Relaxed structures: CaF2

The outermost plane of F on both faces of a (010) film of CaF2 was replaced by H, Cl or Br. The film has 12 atoms in its cell. They relaxed, at the in-plane lattice that an earlier step gave it.

A (010) film of CaF2, about 8 Å thick, relaxed in PBE (VASP):
12
Lattice="5.982 0 0 0 3.5392 0 0 0 20.2287" pbc="T T F"
F 0.731 0 6.603
F 3.276 1.77 7.486
Ca 4.811 0 7.555
F 0.157 1.77 8.543
Ca 1.761 0 8.567
F 3.824 0 9.578
F 0.833 0 10.651
Ca 4.752 0 11.662
F 3.148 1.77 11.686
Ca 1.82 0 12.673
F 0.285 1.77 12.742
F 3.722 0 13.625

A (010) film of CaF2, about 8 Å thick, with H for the outermost F, relaxed in PBE (VASP):
12
Lattice="5.982 0 0 0 3.5392 0 0 0 20.0218" pbc="T T F"
H 0.724 0 6.514
F 3.27 1.77 7.389
Ca 4.811 0 7.451
F 0.161 1.77 8.41
Ca 1.762 0 8.461
F 3.832 0 9.48
F 0.841 0 10.542
Ca 4.753 0 11.561
F 3.152 1.77 11.612
Ca 1.82 0 12.571
F 0.279 1.77 12.632
H 3.715 0 13.508

A (010) film of CaF2, about 8 Å thick, with Cl for the outermost F, relaxed in PBE (VASP):
12
Lattice="5.982 0 0 0 3.5392 0 0 0 20.0218" pbc="T T F"
Cl 0.86 0 5.892
Ca 4.74 0 7.384
F 3.236 1.77 7.479
F 0.147 1.77 8.372
Ca 1.752 0 8.488
F 3.825 0 9.476
F 0.834 0 10.546
Ca 4.743 0 11.534
F 3.138 1.77 11.65
F 0.245 1.77 12.543
Ca 1.749 0 12.638
Cl 3.851 0 14.13

A (010) film of CaF2, about 8 Å thick, with Br for the outermost F, relaxed in PBE (VASP):
12
Lattice="5.982 0 0 0 3.5392 0 0 0 20.0218" pbc="T T F"
Br 0.895 0 5.691
Ca 4.722 0 7.365
F 3.222 1.77 7.506
F 0.145 1.77 8.346
Ca 1.749 0 8.493
F 3.826 0 9.477
F 0.835 0 10.544
Ca 4.74 0 11.529
F 3.136 1.77 11.675
F 0.231 1.77 12.516
Ca 1.731 0 12.656
Br 3.886 0 14.33
